Li3AuF4 (I4/mmm)

This crystal was built from Ag3AuCl4 (I4/mmm; itself made from AgCl by substitution) by replacing Ag by Li, then replacing Cl by F.

We optimised the atoms and lattice with plane-wave PBE in VASP, keeping the symmetry. For comparison we relaxed it with the machine-learned potential PET-MAD-S 1.6.

Computing times, on virtual CPUs of a shared server
Method | k-points | One run
PBE (VASP) | 11×11×11 | 2.1 min on 6 CPUs
PET-MAD-S 1.6 | n/a | under 1 s on 1 CPU
One run is the wall time to compute the 8-atom cell from scratch, at fixed geometry with those k-points, plus any analysis of its bands, orbitals and charges, which differs between methods.

A machine-learned potential finds that this structure, once disturbed, distorts and gains at least 141 meV per atom. The density of states is a broadened average over interpolated bands, and can be 20% or more from the value at the Fermi level itself.

The crystal is tetragonal, I4/mmm (No. 139), with a = 4.537 Å, c = 9.139 Å. Its sites are F 4e (0, 0, 0.294), 4c (0, 1/2, 0); Li 4d (0, 1/2, 1/4), 2b (0, 0, 1/2); Au 2a (0, 0, 0).

Property | PBE | PET-MAD-S 1.6
Formation energy (eV/atom) | −2.098 | −2.290
Volume per atom (Å³) | 11.76 | 11.46
Density of states at E_F (states/eV per atom) | 0.09 | n/a
Highest phonon at Γ (cm⁻¹) | n/a | 549

It has no band gap in PBE, and the states at the Fermi level are mainly Au d and F p.

At 0 K, local-orbital PBE in the program SIESTA finds it unstable, with imaginary vibration at the zone centre (down to 137i cm⁻¹).